Relaxed structures: NiSb

Films of NiSb with (10-10) faces were cut to different thicknesses. Each has the bulk's composition, and bare surfaces. The in-plane lattice was held at the bulk's, and all atoms relaxed.

The (10-10) surface of NiSb (P63/mmc), 3.4 Å film, relaxed in PBE (VASP):
4
Lattice="3.9709 0 0 0 5.1623 0 0 0 15.289" pbc="T T F"
Sb 0 1.291 6.673
Ni 1.985 0 7.645
Ni 1.985 2.581 7.645
Sb 0 3.872 8.616

The (10-10) surface of NiSb (P63/mmc), 3.4 Å film, relaxed in LDA (SIESTA):
4
Lattice="3.8992 0 0 0 5.0418 0 0 0 15.289" pbc="T T F"
Sb 0 1.26 6.673
Ni 1.95 0 7.645
Ni 1.95 2.521 7.645
Sb 0 3.781 8.616

The (10-10) surface of NiSb (P63/mmc), 6.9 Å film, relaxed in PBE (VASP):
8
Lattice="3.9709 0 0 0 5.1623 0 0 0 18.7226" pbc="T T F"
Sb 0 1.291 6.593
Ni 1.985 0.043 7.746
Ni 1.985 2.538 7.746
Sb 0 3.872 8.643
Sb 1.985 1.291 10.08
Ni 0 2.624 10.977
Ni 0 5.12 10.977
Sb 1.985 3.872 12.13

The (10-10) surface of NiSb (P63/mmc), 6.9 Å film, relaxed in LDA (SIESTA):
8
Lattice="3.8992 0 0 0 5.0418 0 0 0 18.7226" pbc="T T F"
Sb 0 1.26 6.614
Ni 1.95 0.038 7.772
Ni 1.95 2.483 7.772
Sb 0 3.781 8.671
Sb 1.95 1.26 10.052
Ni 0 2.559 10.951
Ni 0 5.004 10.951
Sb 1.95 3.781 12.108

The (10-10) surface of NiSb (P63/mmc), 10.3 Å film, relaxed in PBE (VASP):
12
Lattice="3.9709 0 0 0 5.1623 0 0 0 22.1561" pbc="T T F"
Sb 0 1.291 6.635
Ni 1.985 0.038 7.76
Ni 1.985 2.544 7.76
Sb 0 3.872 8.685
Sb 1.985 1.291 10.007
Ni 0 0 11.078
Ni 0 2.581 11.078
Sb 1.985 3.872 12.149
Sb 0 1.291 13.472
Ni 1.985 2.619 14.396
Ni 1.985 5.125 14.396
Sb 0 3.872 15.521

The (10-10) surface of NiSb (P63/mmc), 10.3 Å film, relaxed in LDA (SIESTA):
12
Lattice="3.8992 0 0 0 5.0418 0 0 0 22.1561" pbc="T T F"
Sb 0 1.26 6.685
Ni 1.95 0.03 7.815
Ni 1.95 2.491 7.815
Sb 0 3.781 8.744
Sb 1.95 1.26 10.014
Ni 0 0 11.078
Ni 0 2.521 11.078
Sb 1.95 3.781 12.142
Sb 0 1.26 13.412
Ni 1.95 2.55 14.342
Ni 1.95 5.012 14.342
Sb 0 3.781 15.471

The (10-10) surface of NiSb (P63/mmc), 13.7 Å film, relaxed in PBE (VASP):
16
Lattice="3.9709 0 0 0 5.1623 0 0 0 25.5896" pbc="T T F"
Sb 0 1.291 6.611
Ni 1.985 0.031 7.756
Ni 1.985 2.55 7.756
Sb 0 3.872 8.691
Sb 1.985 1.291 9.991
Ni 0 2.587 11.088
Ni 0 5.156 11.088
Sb 1.985 3.872 12.216
Sb 0 1.291 13.374
Ni 1.985 0.006 14.502
Ni 1.985 2.575 14.502
Sb 0 3.872 15.599
Sb 1.985 1.291 16.899
Ni 0 2.613 17.834
Ni 0 5.131 17.834
Sb 1.985 3.872 18.979

The (10-10) surface of NiSb (P63/mmc), 13.7 Å film, relaxed in LDA (SIESTA):
16
Lattice="3.8992 0 0 0 5.0418 0 0 0 25.5896" pbc="T T F"
Sb 0 1.26 6.692
Ni 1.95 0.025 7.838
Ni 1.95 2.496 7.838
Sb 0 3.781 8.776
Sb 1.95 1.26 10.029
Ni 0 2.527 11.115
Ni 0 5.036 11.115
Sb 1.95 3.781 12.228
Sb 0 1.26 13.362
Ni 1.95 0.006 14.474
Ni 1.95 2.515 14.474
Sb 0 3.781 15.56
Sb 1.95 1.26 16.813
Ni 0 2.546 17.752
Ni 0 5.017 17.752
Sb 1.95 3.781 18.898
